Relaxed structures: SnSi5C6

One point defect at a time was put into SnSi5C6: C vacancy (site 3 of 6); C vacancy (site 4 of 6); Si vacancy (site 3 of 5). The perfect cell has 48 atoms. Its lattice was held, and the atoms relaxed.

SnSi5C6 (P3m1), relaxed in PBEsol (GPAW):
{"group": "P3m1", "cell": {"a": 3.163, "c": 15.591}, "sites": [["C", "1a", 0, 0, 0.3774], ["C", "1a", 0, 0, 0.8592], ["C", "1b", "1/3", "2/3", 0.0589], ["C", "1b", "1/3", "2/3", 0.6998], ["C", "1c", "2/3", "1/3", 0.2167], ["C", "1c", "2/3", "1/3", 0.539], ["Si", "1a", 0, 0, 0.4991], ["Si", "1b", "1/3", "2/3", 0.1772], ["Si", "1b", "1/3", "2/3", 0.8212], ["Si", "1c", "2/3", "1/3", 0.3379], ["Si", "1c", "2/3", "1/3", 0.6602], ["Sn", "1a", 0, 0, 0.9996]]}

A neutral C vacancy (site 3 of 6) in SnSi5C6 (P3m1), 48-atom cell, relaxed in PBEsol (GPAW):
{"group": "P3m1", "cell": {"a": 6.327, "c": 15.591}, "sites": [["C", "1a", 0, 0, 0.0582], ["C", "1b", "1/3", "2/3", 0.378], ["C", "1b", "1/3", "2/3", 0.859], ["C", "1c", "2/3", "1/3", 0.217], ["C", "1c", "2/3", "1/3", 0.5398], ["C", "3d", 0.166, 0.332, 0.5406], ["C", "3d", 0.1666, 0.3332, 0.2166], ["C", "3d", 0.3314, 0.1657, 0.8569], ["C", "3d", 0.3331, 0.1665, 0.3782], ["C", "3d", 0.5005, 0.0009, 0.0583], ["C", "3d", 0.502, 0.0039, 0.7012], ["Si", "1a", 0, 0, 0.1767], ["Si", "1a", 0, 0, 0.811], ["Si", "1b", "1/3", "2/3", 0.5001], ["Si", "1c", "2/3", "1/3", 0.3384], ["Si", "1c", "2/3", "1/3", 0.6607], ["Si", "3d", 0.1666, 0.3332, 0.3381], ["Si", "3d", 0.174, 0.348, 0.6622], ["Si", "3d", 0.3333, 0.1666, 0.5001], ["Si", "3d", 0.5001, 0.0002, 0.1769], ["Si", "3d", 0.5005, 0.001, 0.8219], ["Sn", "1b", "1/3", "2/3", 0.9997], ["Sn", "3d", 0.3326, 0.1663, 0.9981]]}

A neutral C vacancy (site 4 of 6) in SnSi5C6 (P3m1), 48-atom cell, relaxed in PBEsol (GPAW):
{"group": "P3m1", "cell": {"a": 6.327, "c": 15.591}, "sites": [["C", "1a", 0, 0, 0.3771], ["C", "1a", 0, 0, 0.8581], ["C", "1b", "1/3", "2/3", 0.5384], ["C", "1c", "2/3", "1/3", 0.0595], ["C", "1c", "2/3", "1/3", 0.6997], ["C", "3d", 0.0002, 0.5001, 0.8598], ["C", "3d", 0.0013, 0.5007, 0.3755], ["C", "3d", 0.167, 0.334, 0.6993], ["C", "3d", 0.1676, 0.3351, 0.0619], ["C", "3d", 0.3337, 0.1668, 0.5379], ["C", "3d", 0.3371, 0.1686, 0.2183], ["Si", "1a", 0, 0, 0.4991], ["Si", "1b", "1/3", "2/3", 0.3285], ["Si", "1b", "1/3", "2/3", 0.6596], ["Si", "1c", "2/3", "1/3", 0.1776], ["Si", "1c", "2/3", "1/3", 0.8213], ["Si", "3d", 0.0015, 0.5008, 0.4977], ["Si", "3d", 0.1599, 0.3198, 0.1796], ["Si", "3d", 0.1667, 0.3334, 0.8207], ["Si", "3d", 0.3329, 0.1665, 0.6595], ["Si", "3d", 0.3344, 0.1672, 0.339], ["Sn", "1a", 0, 0, 0.0003], ["Sn", "3d", 0.0002, 0.5001, 0.0004]]}

A neutral Si vacancy (site 3 of 5) in SnSi5C6 (P3m1), 48-atom cell, spin-polarized, relaxed in PBEsol (GPAW):
{"group": "P3m1", "cell": {"a": 6.327, "c": 15.591}, "sites": [["C", "1a", 0, 0, 0.2183], ["C", "1a", 0, 0, 0.5294], ["C", "1b", "1/3", "2/3", 0.0586], ["C", "1b", "1/3", "2/3", 0.6985], ["C", "1c", "2/3", "1/3", 0.3766], ["C", "1c", "2/3", "1/3", 0.8664], ["C", "3d", 0.0006, 0.5003, 0.537], ["C", "3d", 0.1667, 0.3334, 0.8582], ["C", "3d", 0.1675, 0.335, 0.3766], ["C", "3d", 0.3298, 0.1649, 0.0601], ["C", "3d", 0.3856, 0.1928, 0.704], ["C", "3d", 0.5, 0, 0.2164], ["Si", "1a", 0, 0, 0.3398], ["Si", "1b", "1/3", "2/3", 0.1777], ["Si", "1b", "1/3", "2/3", 0.8197], ["Si", "1c", "2/3", "1/3", 0.4982], ["Si", "3d", 0.0008, 0.5004, 0.338], ["Si", "3d", 0.0042, 0.5021, 0.6563], ["Si", "3d", 0.1654, 0.3308, 0.4991], ["Si", "3d", 0.3314, 0.1657, 0.1787], ["Si", "3d", 0.3374, 0.1687, 0.8225], ["Sn", "1c", "2/3", "1/3", 0.0038], ["Sn", "3d", 0.1666, 0.3332, 0.9988]]}
